Computed properties of InVO3 (R32)

The starting structure is that of In2O3 (R-3c), with 1/2 of the In replaced by V in one ordered arrangement.

How was it computed?
The DFT code relaxed the cell in PBE, with the DFT code's soft PAW datasets, plane waves to 420 eV, Gaussian smearing of 0.1 eV. That geometry also served for r2SCAN. A copy was also relaxed with the machine-learned potential PET-OMat-S.

Computing times, on virtual CPUs of a shared Intel Xeon (Granite Rapids) server
Method | k-points | One run
PBE | 8×8×8 | 94 s on 4 CPUs
r2SCAN | 8×8×8 | 4 min on 2 CPUs
HSE06 | 4×4×4 | 3.2 min on 4 CPUs
PET-OMat-S | n/a | under 1 s on 1 CPU
One run is the wall time to compute the 10-atom cell from scratch, at fixed geometry with those k-points, plus any analysis of its bands, orbitals and charges, which differs between methods.

The density of states is a broadened average over interpolated bands, and can be 20% or more from the value at the Fermi level itself. PBE often misses the gap of magnetic compounds like this one. Bulk InVO3 was computed with parallel spins. At its relaxed geometry under PBE, the lower of two antiparallel starts ends about 35 meV per magnetic atom higher, and no other order was tried.

Where are the atoms?
The crystal is trigonal (R32). Its primitive cell in JSON:
{"lattice_angstrom": [[2.6818, 1.5483, 4.69], [-2.6818, 1.5483, 4.69], [0.0, -3.0967, 4.69]], "species": ["O", "O", "O", "O", "O", "O", "V", "V", "In", "In"], "fractional": [[0.8282, 0.5, 0.1718], [0.5, 0.1718, 0.8282], [0.1718, 0.8282, 0.5], [0.7223, 0.0, 0.2777], [0.2777, 0.7223, 0.0], [0.0, 0.2777, 0.7223], [0.1036, 0.1036, 0.1036], [0.8964, 0.8964, 0.8964], [0.3924, 0.3924, 0.3924], [0.6076, 0.6076, 0.6076]]}

What does the calculation predict?
Method | Formation energy (eV/atom) | Bulk modulus (GPa) | Density of states within 0.4 eV of E_F (states/eV per atom) | Shear modulus (GPa)
PBE | −1.808 | 177 | 0.46 | 60
PET-OMat-S | n/a | 172 | n/a | 58
r2SCAN | n/a | n/a | 0.20 | n/a

What is known of its stability?
At 0 K, PBE finds no imaginary vibration at the zone centre.